Relaxed structures: NiZnSn8

In NiZnSn8, every Ni atom was replaced by Fe, Co or Pt. Each began in the structure of NiZnSn8, and the atoms and the lattice relaxed within its symmetry.

PtZnSn8 (C222), held on the lattice of NiZnSn8, relaxed in PBE:
{"group": "C222", "cell": {"a": 6.459, "b": 11.883, "c": 6.477}, "sites": [["Pt", "2a", 0, 0, 0], ["Sn", "8l", 0.1627, 0.1302, 0.6743], ["Sn", "8l", 0.172, 0.3717, 0.1668], ["Zn", "2c", 0, 0.5, 0.5]]}
